Crystal record: Ba3NiRu2Ir3Sb6 (F222)

Ba3NiRu2Ir3Sb6 was derived from BaRuIrAs2 (I-4m2) by replacing 33.3% of the Ru by Ni in an ordered pattern, then replacing As by Sb.

r2SCAN: meta-GGA DFT, gave the structure
HSE06: hybrid DFT, at the r2SCAN geometry
PBEsol: plane-wave DFT, relaxed for itself
PET-OMat-S: machine-learned potential, relaxed for itself

Computing times, on virtual CPUs of a shared AMD EPYC server
Method | k-points | One run
r2SCAN | 6×6×6 | 3.8 min on 2 CPUs
PBEsol | 6×6×6 | 4.2 min on 1 CPU
r2SCAN+rVV10 | 6×6×6 | 2 min on 2 CPUs
HSE06 | 6×6×6 | 2.1 min on 16 CPUs
PET-OMat-S | n/a | under 1 s on 1 CPU
PBEsol+DMFT (w2dynamics) | 6×6×6 | not given
One run is the wall time to compute the 15-atom cell from scratch, at fixed geometry with those k-points, plus any analysis of its bands, orbitals and charges, which differs between methods. DMFT's k-points and times are for primitive cells, which can have fewer atoms, and one run covers its bands and all the iterations of its loop.

The properties listed below are for a state with no moment on Ni. HSE06 tends to make a metal's bands too wide and its moments too large, so a GGA is often nearer to measurement. The density of states is a broadened average over interpolated bands, and can be 20% or more from the value at the Fermi level itself. The k-mesh alone can make changes of about 3% in the density of states, so its trend here is hardly resolved.

Formation energy (eV/atom): r2SCAN gives −0.547, PBEsol gives −0.441, PET-OMat-S gives −0.448
Volume per atom (Å³): r2SCAN gives 24.89, PBEsol gives 23.87, PET-OMat-S gives 25.20
Bulk modulus (GPa): PET-OMat-S gives 60
Density of states within 0.4 eV of E_F (states/eV per atom): r2SCAN gives 0.57, HSE06 gives 0.46, PBEsol gives 0.62

It has no band gap in r2SCAN. It has none in HSE06 either. Dynamical mean-field theory (PBEsol+DMFT in w2dynamics; U = 8.5 eV and J = 0.93 eV on Ni d; U = 4.7 eV and J = 0.62 eV on Ru d; a static U of 2 eV on Sb p) describes the paramagnet at 600 K. Such results depend on U and J, and some true Mott insulators stay metals. The paramagnet is a Fermi liquid. It has a mass enhancement of 1.1 and no large unscreened d moment.

At 0 K, PET-OMat-S finds no imaginary vibration in a supercell of 60 atoms.

Orthorhombic, F222 (No. 22), with a = 6.154 Å, b = 13.310 Å, c = 18.229 Å
Sb 16k (0.003, 0.1436, 0.8316), 8f (0, 0.3562, 0)
Ni 4d (1/4, 1/4, 3/4)
Ru 8h (1/4, 1/4, 0.0848)
Ba 8g (0, 0, 0.3335), 4a (0, 0, 0)
Ir 4c (1/4, 1/4, 1/4), 8h (1/4, 1/4, 0.5844)